Relaxed structures: La2Ni3Pd4

In La2Ni3Pd4, a fraction x of the Pd atoms was replaced by Au. Every composition used one cell of 9 atoms with 4 of these sites, and the atoms and the lattice relaxed.

La2Ni3Pd4 (Fmmm), unstable to distortion according to a learned potential, relaxed in HSE06:
{"group": "Fmmm", "cell": {"a": 5.07, "b": 9.01, "c": 13.436}, "sites": [["La", "8i", 0, 0, 0.3683], ["Ni", "4a", 0, 0, 0], ["Ni", "8e", 0.25, 0.25, 0], ["Pd", "16m", 0, 0.1689, 0.1636]]}

La2Ni3Pd4 (Fmmm), unstable to distortion according to a learned potential, relaxed in HSE12s:
{"group": "Fmmm", "cell": {"a": 5.066, "b": 8.997, "c": 13.451}, "sites": [["La", "8i", 0, 0, 0.3689], ["Ni", "4a", 0, 0, 0], ["Ni", "8e", 0.25, 0.25, 0], ["Pd", "16m", 0, 0.168, 0.1639]]}

La2Ni3Pd3Au (Cm), unstable to distortion according to a learned potential, relaxed in PBEsol:
{"group": "Cm", "cell": {"a": 8.993, "b": 5.089, "c": 7.95, "beta": 123.68}, "sites": [["Au", "2a", 0.0051, 0, 0.671], ["La", "2a", 0.128, 0.5, 0.26], ["La", "2a", 0.3694, 0, 0.7391], ["Ni", "2a", 0.4999, 0.5, 0], ["Ni", "4b", 0.251, 0.2511, 0.0018], ["Pd", "2a", 0.1693, 0.5, 0.6726], ["Pd", "2a", 0.3317, 0, 0.3285], ["Pd", "2a", 0.4945, 0.5, 0.3253]]}

La2Ni3Pd3Au (Cm), unstable to distortion according to a learned potential, relaxed in HSE06:
{"group": "Cm", "cell": {"a": 9.051, "b": 5.137, "c": 8.043, "beta": 123.31}, "sites": [["Au", "2a", 0.006, 0, 0.6714], ["La", "2a", 0.1272, 0.5, 0.2599], ["La", "2a", 0.371, 0, 0.7412], ["Ni", "2a", 0.4998, 0.5, 0.9991], ["Ni", "4b", 0.2505, 0.2503, 0.0011], ["Pd", "2a", 0.1702, 0.5, 0.6727], ["Pd", "2a", 0.331, 0, 0.3292], ["Pd", "2a", 0.4937, 0.5, 0.3244]]}

La2Ni3Pd2Au2 (Fmm2), unstable to distortion according to a learned potential, relaxed in PBEsol:
{"group": "Fmm2", "cell": {"a": 5.155, "b": 13.253, "c": 9.018}, "sites": [["Au", "8c", 0, 0.1632, 0.1669], ["La", "8c", 0, 0.1289, 0.4987], ["Ni", "4a", 0, 0, 0.9987], ["Ni", "8d", 0.2463, 0, 0.7517], ["Pd", "8c", 0, 0.1642, 0.8334]]}

La2Ni3Pd2Au2 (Fmm2), unstable to distortion according to a learned potential, relaxed in HSE06:
{"group": "Fmm2", "cell": {"a": 5.206, "b": 13.457, "c": 9.081}, "sites": [["Au", "8c", 0, 0.1631, 0.1665], ["La", "8c", 0, 0.1288, 0.4984], ["Ni", "4a", 0, 0, 0.9993], ["Ni", "8d", 0.2472, 0, 0.7517], ["Pd", "8c", 0, 0.1642, 0.8338]]}

La2Ni3Pd2Au2 (Fmm2), unstable to distortion according to a learned potential, relaxed in HSE12s:
{"group": "Fmm2", "cell": {"a": 5.205, "b": 13.475, "c": 9.074}, "sites": [["Au", "8c", 0, 0.1634, 0.1659], ["La", "8c", 0, 0.1285, 0.4983], ["Ni", "4a", 0, 0, 0.9995], ["Ni", "8d", 0.2475, 0, 0.7515], ["Pd", "8c", 0, 0.1644, 0.8346]]}

La2Ni3PdAu3 (Cm), unstable to distortion according to a learned potential, relaxed in PBEsol:
{"group": "Cm", "cell": {"a": 9.044, "b": 5.217, "c": 7.995, "beta": 123.71}, "sites": [["Au", "2a", 0.1703, 0.5, 0.6734], ["Au", "2a", 0.4986, 0.5, 0.3247], ["Au", "2a", 0.4998, 0.5, 0.6709], ["La", "2a", 0.129, 0.5, 0.2541], ["La", "2a", 0.3703, 0, 0.7434], ["Ni", "2a", 0.0014, 0, 0.0001], ["Ni", "4b", 0.2499, 0.2472, 0.002], ["Pd", "2a", 0.3307, 0, 0.3294]]}

La2Ni3PdAu3 (Cm), unstable to distortion according to a learned potential, relaxed in HSE06:
{"group": "Cm", "cell": {"a": 9.116, "b": 5.271, "c": 8.078, "beta": 123.38}, "sites": [["Au", "2a", 0.0001, 0, 0.3282], ["Au", "2a", 0.0015, 0, 0.6763], ["Au", "2a", 0.3289, 0, 0.3267], ["La", "2a", 0.1307, 0.5, 0.2573], ["La", "2a", 0.3698, 0, 0.7452], ["Ni", "2a", 0.4991, 0.5, 0.0005], ["Ni", "4b", 0.2503, 0.2527, 0.9985], ["Pd", "2a", 0.1694, 0.5, 0.6687]]}

La2Ni3Au4 (Fmmm), unstable to distortion according to a learned potential, relaxed in PBEsol:
{"group": "Fmmm", "cell": {"a": 5.266, "b": 9.062, "c": 13.39}, "sites": [["Au", "16m", 0, 0.1641, 0.1634], ["La", "8i", 0, 0, 0.3731], ["Ni", "4a", 0, 0, 0], ["Ni", "8e", 0.25, 0.25, 0]]}

La2Ni3Au4 (Fmmm), unstable to distortion according to a learned potential, relaxed in HSE06:
{"group": "Fmmm", "cell": {"a": 5.322, "b": 9.144, "c": 13.575}, "sites": [["Au", "16m", 0, 0.1637, 0.1631], ["La", "8i", 0, 0, 0.3727], ["Ni", "4a", 0, 0, 0], ["Ni", "8e", 0.25, 0.25, 0]]}
